Relaxed structures: MgZrRu4

Biaxial strain was applied to MgZrRu4 in the (001) plane. Positive strain is tensile. The atoms and the rest of the lattice relaxed, so that the only stress is the imposed one.

MgZrRu4 (F-43m), relaxed in LDA (GPAW):
{"group": "F-43m", "cell": {"a": 7.167}, "sites": [["Mg", "4a", 0, 0, 0], ["Ru", "16e", 0.1254, 0.1254, 0.6254], ["Zr", "4c", 0.25, 0.25, 0.25]]}

MgZrRu4 (F-43m), relaxed in r2SCAN+D3(BJ)-ATM (our DFT code):
{"group": "F-43m", "cell": {"a": 7.251}, "sites": [["Mg", "4a", 0, 0, 0], ["Ru", "16e", 0.1253, 0.1253, 0.6253], ["Zr", "4c", 0.25, 0.25, 0.25]]}

MgZrRu4 (F-43m), relaxed in OFR2 (VASP):
{"group": "F-43m", "cell": {"a": 7.239}, "sites": [["Mg", "4a", 0, 0, 0], ["Ru", "16e", 0.1253, 0.1253, 0.3747], ["Zr", "4d", 0.25, 0.25, 0.75]]}

MgZrRu4 (F-43m), relaxed in BLYP (SIESTA):
{"group": "F-43m", "cell": {"a": 7.417}, "sites": [["Mg", "4a", 0, 0, 0], ["Ru", "16e", 0.1253, 0.1253, 0.3747], ["Zr", "4d", 0.25, 0.25, 0.75]]}

MgZrRu4 (F-43m), +1% biaxial strain in the (001) plane, relaxed in r2SCAN (our DFT code):
{"group": "I-4m2", "cell": {"a": 5.189, "c": 7.153}, "sites": [["Mg", "2a", 0, 0, 0], ["Ru", "8i", 0, 0.2501, 0.3741], ["Zr", "2d", 0, 0.5, 0.75]]}

MgZrRu4 (F-43m), +1% biaxial strain in the (001) plane, relaxed in PBEsol (our DFT code):
{"group": "I-4m2", "cell": {"a": 5.162, "c": 7.12}, "sites": [["Mg", "2a", 0, 0, 0], ["Ru", "8i", 0, 0.2501, 0.3741], ["Zr", "2d", 0, 0.5, 0.75]]}

MgZrRu4 (F-43m), +1% biaxial strain in the (001) plane, relaxed in r2SCAN+D3(BJ)-ATM (our DFT code):
{"group": "I-4m2", "cell": {"a": 5.178, "c": 7.139}, "sites": [["Mg", "2a", 0, 0, 0], ["Ru", "8i", 0, 0.2501, 0.6259], ["Zr", "2c", 0, 0.5, 0.25]]}

MgZrRu4 (F-43m), +1% biaxial strain in the (001) plane, relaxed in OFR2 (VASP):
{"group": "I-4m2", "cell": {"a": 5.17, "c": 7.128}, "sites": [["Mg", "2a", 0, 0, 0], ["Ru", "8i", 0, 0.25, 0.374], ["Zr", "2d", 0, 0.5, 0.75]]}

MgZrRu4 (F-43m), +1% biaxial strain in the (001) plane, relaxed in HSE06 (our DFT code):
{"group": "I-4m2", "cell": {"a": 5.162, "c": 7.113}, "sites": [["Mg", "2a", 0, 0, 0], ["Ru", "8i", 0, 0.2495, 0.3752], ["Zr", "2d", 0, 0.5, 0.75]]}

MgZrRu4 (F-43m), +2% biaxial strain in the (001) plane, relaxed in r2SCAN (our DFT code):
{"group": "I-4m2", "cell": {"a": 5.241, "c": 7.05}, "sites": [["Mg", "2a", 0, 0, 0], ["Ru", "8i", 0, 0.2497, 0.3736], ["Zr", "2d", 0, 0.5, 0.75]]}

MgZrRu4 (F-43m), +2% biaxial strain in the (001) plane, relaxed in PBEsol (our DFT code):
{"group": "I-4m2", "cell": {"a": 5.214, "c": 7.019}, "sites": [["Mg", "2a", 0, 0, 0], ["Ru", "8i", 0, 0.2497, 0.3736], ["Zr", "2d", 0, 0.5, 0.75]]}

MgZrRu4 (F-43m), +2% biaxial strain in the (001) plane, relaxed in r2SCAN+D3(BJ)-ATM (our DFT code):
{"group": "I-4m2", "cell": {"a": 5.23, "c": 7.036}, "sites": [["Mg", "2a", 0, 0, 0], ["Ru", "8i", 0, 0.2497, 0.3736], ["Zr", "2d", 0, 0.5, 0.75]]}

MgZrRu4 (F-43m), +2% biaxial strain in the (001) plane, relaxed in OFR2 (VASP):
{"group": "I-4m2", "cell": {"a": 5.221, "c": 7.027}, "sites": [["Mg", "2a", 0, 0, 0], ["Ru", "8i", 0, 0.2496, 0.6265], ["Zr", "2c", 0, 0.5, 0.25]]}

MgZrRu4 (F-43m), +2% biaxial strain in the (001) plane, relaxed in HSE06 (our DFT code):
{"group": "I-4m2", "cell": {"a": 5.213, "c": 7.011}, "sites": [["Mg", "2a", 0, 0, 0], ["Ru", "8i", 0, 0.2496, 0.375], ["Zr", "2d", 0, 0.5, 0.75]]}

MgZrRu4 (F-43m), +3% biaxial strain in the (001) plane, relaxed in r2SCAN (our DFT code):
{"group": "I-4m2", "cell": {"a": 5.292, "c": 6.956}, "sites": [["Mg", "2a", 0, 0, 0], ["Ru", "8i", 0, 0.2495, 0.6267], ["Zr", "2c", 0, 0.5, 0.25]]}

MgZrRu4 (F-43m), +3% biaxial strain in the (001) plane, relaxed in PBEsol (our DFT code):
{"group": "I-4m2", "cell": {"a": 5.265, "c": 6.928}, "sites": [["Mg", "2a", 0, 0, 0], ["Ru", "8i", 0, 0.2495, 0.3734], ["Zr", "2d", 0, 0.5, 0.75]]}

MgZrRu4 (F-43m), +3% biaxial strain in the (001) plane, relaxed in LDA (GPAW):
{"group": "I-4m2", "cell": {"a": 5.22, "c": 6.868}, "sites": [["Mg", "2a", 0, 0, 0], ["Ru", "8i", 0, 0.2494, 0.3731], ["Zr", "2d", 0, 0.5, 0.75]]}

MgZrRu4 (F-43m), +3% biaxial strain in the (001) plane, relaxed in r2SCAN+D3(BJ)-ATM (our DFT code):
{"group": "I-4m2", "cell": {"a": 5.281, "c": 6.942}, "sites": [["Mg", "2a", 0, 0, 0], ["Ru", "8i", 0, 0.2495, 0.3733], ["Zr", "2d", 0, 0.5, 0.75]]}

MgZrRu4 (F-43m), +3% biaxial strain in the (001) plane, relaxed in OFR2 (VASP):
{"group": "I-4m2", "cell": {"a": 5.272, "c": 6.934}, "sites": [["Mg", "2a", 0, 0, 0], ["Ru", "8i", 0, 0.2494, 0.3732], ["Zr", "2d", 0, 0.5, 0.75]]}

MgZrRu4 (F-43m), +3% biaxial strain in the (001) plane, relaxed in HSE06 (our DFT code):
{"group": "I-4m2", "cell": {"a": 5.264, "c": 6.912}, "sites": [["Mg", "2a", 0, 0, 0], ["Ru", "8i", 0, 0.2495, 0.6255], ["Zr", "2c", 0, 0.5, 0.25]]}

MgZrRu4 (F-43m), +3% biaxial strain in the (001) plane, relaxed in BLYP (SIESTA):
{"group": "I-4m2", "cell": {"a": 5.402, "c": 7.095}, "sites": [["Mg", "2a", 0, 0, 0], ["Ru", "8i", 0, 0.2493, 0.3732], ["Zr", "2d", 0, 0.5, 0.75]]}

MgZrRu4 (F-43m), +3% biaxial strain in the (001) plane, other dimensions held, relaxed in r2SCAN (our DFT code):
{"group": "I-4m2", "cell": {"a": 5.292, "c": 7.266}, "sites": [["Mg", "2a", 0, 0, 0], ["Ru", "8i", 0, 0.25, 0.6259], ["Zr", "2c", 0, 0.5, 0.25]]}

MgZrRu4 (F-43m), +3% biaxial strain in the (001) plane, other dimensions held, relaxed in PBEsol (our DFT code):
{"group": "I-4m2", "cell": {"a": 5.265, "c": 7.229}, "sites": [["Mg", "2a", 0, 0, 0], ["Ru", "8i", 0, 0.25, 0.374], ["Zr", "2d", 0, 0.5, 0.75]]}

MgZrRu4 (F-43m), +3% biaxial strain in the (001) plane, other dimensions held, relaxed in r2SCAN+D3(BJ)-ATM (our DFT code):
{"group": "I-4m2", "cell": {"a": 5.281, "c": 7.251}, "sites": [["Mg", "2a", 0, 0, 0], ["Ru", "8i", 0, 0.25, 0.3741], ["Zr", "2d", 0, 0.5, 0.75]]}

MgZrRu4 (F-43m), +3% biaxial strain in the (001) plane, other dimensions held, relaxed in OFR2 (VASP):
{"group": "I-4m2", "cell": {"a": 5.272, "c": 7.239}, "sites": [["Mg", "2a", 0, 0, 0], ["Ru", "8i", 0, 0.2499, 0.374], ["Zr", "2d", 0, 0.5, 0.75]]}

MgZrRu4 (F-43m), +3% biaxial strain in the (001) plane, other dimensions held, relaxed in HSE06 (our DFT code):
{"group": "I-4m2", "cell": {"a": 5.264, "c": 7.227}, "sites": [["Mg", "2a", 0, 0, 0], ["Ru", "8i", 0, 0.249, 0.6245], ["Zr", "2c", 0, 0.5, 0.25]]}
